Computed properties of Mo2IrCo (P4/mmm)

This crystal was built from Mo2RhCo (P4/mmm) by replacing Rh by Ir.

Method
VASP relaxed the cell in r2SCAN, with PBE PAW potentials (Co, Mo_sv, Ir), a 450 eV cutoff, Gaussian smearing of 0.1 eV. That geometry also served for the hybrid HSE06 (VASP). A copy was also relaxed with PBEsol (VASP) and the machine-learned potential MACE-MPA-0.

Computing times, on virtual CPUs of a shared Intel Xeon server
Method | k-points | One run
r2SCAN (VASP) | 11×11×11 | 4.5 min on 1 CPU
PBEsol (VASP) | 11×11×11 | 56 s on 1 CPU
r2SCAN+SOC (VASP) | 11×11×11 | 4.4 min on 6 CPUs
v2-sregTM (VASP) | 11×11×11 | 3.2 min on 1 CPU
r2SCAN+rVV10 (VASP) | 11×11×11 | 2.9 min on 2 CPUs
HSE06 (VASP) | 10×10×10 | 33 min on 16 CPUs
HSEsol (VASP) | 10×10×10 | 19 min on 16 CPUs
MACE-MPA-0 | n/a | under 1 s on 1 CPU
One run is the wall time to compute the 4-atom cell from scratch, at fixed geometry with those k-points, plus any analysis of its bands, orbitals and charges, which differs between methods. HSE06 (VASP) takes its exact exchange from every second k-point along each axis. HSEsol (VASP) takes its exact exchange from every second k-point along each axis.

The properties listed below are for a state with no moment on Co. HSE06 tends to make a metal's bands too wide and its moments too large, so a GGA is often nearer to measurement. The density of states is a broadened average over interpolated bands, and can be 20% or more from the value at the Fermi level itself.

Structure
The crystal is tetragonal, P4/mmm (No. 123), with a = 3.797 Å, c = 3.836 Å. Its sites are Co 1a (0, 0, 0); Mo 2e (0, 1/2, 1/2); Ir 1c (1/2, 1/2, 0).

Properties
Formation energy (eV/atom): r2SCAN gives −0.078, PBEsol gives −0.154, MACE-MPA-0 gives −0.110
Volume per atom (Å³): r2SCAN gives 13.82, PBEsol gives 13.59, MACE-MPA-0 gives 14.03
Bulk modulus (GPa): r2SCAN gives 302, PBEsol gives 310, MACE-MPA-0 gives 295
Density of states at E_F (states/eV per atom): r2SCAN gives 0.53, HSE06 gives 0.39, PBEsol gives 0.59
Shear modulus (GPa): r2SCAN gives 153, PBEsol gives 158, MACE-MPA-0 gives 138
Debye temperature from elasticity (K): r2SCAN gives 469, PBEsol gives 475, MACE-MPA-0 gives 447
Highest phonon at Γ (cm⁻¹): PBEsol gives 235, MACE-MPA-0 gives 199

It has no band gap in r2SCAN, and the states at the Fermi level are mainly Mo d and Co d. It has none in HSE06 or HSEsol either.

Stability
At 0 K, PBEsol finds no imaginary vibration at the zone centre.